Crystal record: LaCuF6 (R-3m)

LaCuF6 was built from AcCuF6 (R-3m) by replacing Ac by La.

We optimised the atoms and lattice with plane-wave HSE06 in VASP, keeping the symmetry. We then ran TASK (VASP) on the result. For comparison we relaxed it with r2SCAN (VASP) and the machine-learned potential SevenNet-l3i5+D3(BJ).

Computing times, on virtual CPUs of a shared Intel Xeon server
Method | k-points | One run
HSE06 (VASP) | 4×4×4 | not given
r2SCAN (VASP) | 5×5×5 | not given
mBJ (VASP) | 5×5×5 | not given
TASK (VASP) | 5×5×5 | not given
r2SCANh (VASP) | 3×3×3 | not given
SevenNet-l3i5+D3(BJ) | n/a | under 1 s on 1 CPU
PBEsol+DMFT (w2dynamics) | 10×10×10 | 8.6 min on 8 CPUs
One run is the wall time to compute the 8-atom cell from scratch, at fixed geometry with those k-points, plus any analysis of its bands, orbitals and charges, which differs between methods. Semilocal runs correct the energies, forces and stresses of HSE06 (VASP) for a coarse k-mesh, and a single run's time leaves them out. DMFT's k-points and times are for primitive cells, which can have fewer atoms, and one run covers its bands and all the iterations of its loop.

TASK is a meta-GGA for band gaps, whose exchange depends strongly on the kinetic energy density, with LDA correlation. The HSE06 k-mesh is coarse, which can put its gap about 0.05 eV off. Bulk LaCuF6 was computed with parallel spins. At its relaxed geometry under PBEsol, one antiparallel start ends within 15 meV per magnetic atom, so the true order is left open.

The crystal is trigonal (R-3m). Its primitive cell in POSCAR format:
LaCuF6
1.0
3.5104 2.0267 2.2565
-3.5104 2.0267 2.2565
0 -4.0535 2.2565
F Cu La
6 1 1
Direct
0.294 0.9354 0.294
0.706 0.0646 0.706
0.294 0.294 0.9354
0.706 0.706 0.0646
0.9354 0.294 0.294
0.0646 0.706 0.706
0 0 0
0.5 0.5 0.5

Cu has 6 F at 1.87 Å.

At 0 K, SevenNet-l3i5+D3(BJ) finds it unstable, with imaginary vibration at the zone centre (down to 71i cm⁻¹).

Property | HSE06 | r2SCAN | SevenNet-l3i5+D3(BJ) | TASK
Band gap (eV) | 3.40 | 1.44 | n/a | 1.36
Formation energy (eV/atom) | −2.878 | −3.060 | −2.755 | n/a
Spin moment per atom (μB) | 0.25 | 0.25 | n/a | 0.25
Volume per atom (Å³) | 12.04 | 11.94 | 12.06 | n/a
Bulk modulus (GPa) | n/a | n/a | 102 | n/a

In HSE06 the valence edge is mainly F p; the conduction edge is mainly Cu d and F p. PBEsol in the program VASP disagrees on the band gap, giving 0.42 eV. Dynamical mean-field theory (PBEsol+DMFT in w2dynamics; U = 9.4 eV and J = 0.98 eV on Cu d; a static U of 12 eV on F p; no 4f states) describes the paramagnet at 600 K. Such results depend on U and J, and a gap is typically 0.6 eV off. The paramagnet is an insulator, whose states are 45% Cu d just below the gap and 89% just above. It has a gap of about 4.3 eV and unscreened d moments of up to 1.8 μB.